Hf4NiGa (I422)

This crystal was derived from Hf4NiSi (I422) by replacing Si by Ga.

How was it computed?
r2SCAN: meta-GGA DFT, gave the structure
PBEsol: plane-wave DFT, relaxed for itself

Computing times, on virtual CPUs of a shared AMD EPYC server
Method | k-points | One run
r2SCAN | 8×8×8 | 74 s on 1 CPU
PBEsol | 8×8×8 | 48 s on 1 CPU
HSE06 | 7×7×7 | 60 s on 8 CPUs
One run is the wall time to compute the 6-atom cell from scratch, at fixed geometry with those k-points, plus any analysis of its bands, orbitals and charges, which differs between methods.

The properties listed below are for a state with no moment on Ni. The plasma energy is the unscreened one, from the bands' slopes on the Fermi surface, which was sampled on a fine grid of its own, and not on the k-mesh. It is not the plasmon's energy, which is shifted by transitions between bands. Among metals that have been measured, Drude fits to optical data mostly come within 10% of such values for simple and noble metals. They are up to about 40% lower for transition metals and their compounds, and lower still for strongly correlated ones. The mean over directions is a root mean square, and can be far from the value in any one direction: here the values in the basal plane and along c differ by a factor of up to 1.7. Spin-orbit coupling can matter with Hf: in tests on metals with 5d elements, it lowered the plasma energy by 5% typically and 17% at most. The resistivity is only the part that phonons cause in a perfect, ordered crystal, by the Boltzmann equation with harmonic phonons and no thermal expansion. In tests, half of 74 compounds measured 1.1 to 2 times r2SCAN's value, or 1.2 to 2.1 times PBEsol's, in part from their defects. A quarter measured more, carbides often several times as much, and a few about a third less than was computed. Spin-orbit coupling is left out, and can matter with Hf: in tests with Ta, W, Re, Ir and Pt, leaving it out put the resistivity 4 to 36% low. With a mean free path under about 3 nm a real metal's resistivity begins to saturate. That is left out, and may be why PBEsol puts titanium's and vanadium's about 25% high. Vanadium's is 60% high in r2SCAN, which makes its coupling too strong. The mean over directions is the inverse of the mean conductivity, and is near a polycrystal's value.

Where are the atoms?
{"space_group": "I422 (No. 97)", "abc_angstrom": [6.585, 6.585, 5.162], "angles": [90, 90, 90], "sites": [["Ga", "2b", 0, 0, 0.5], ["Ni", "2a", 0, 0, 0], ["Hf", "8j", 0.3422, 0.1578, 0.25]]}

What is known of its stability?
At 0 K, r2SCAN finds no imaginary vibration in a supercell of 162 atoms.

What does the calculation predict?
Property | Method and value
Formation energy (eV/atom) | r2SCAN gives −0.349, PBEsol gives −0.353
Volume per atom (Å³) | r2SCAN gives 18.65, PBEsol gives 18.16
Resistivity from phonons at 300 K (mean over directions), in μΩ cm | r2SCAN gives 97
Drude plasma energy (mean over directions), in eV | r2SCAN gives 3.02, PBEsol gives 2.92

It has no band gap in r2SCAN. It has none in HSE06 either.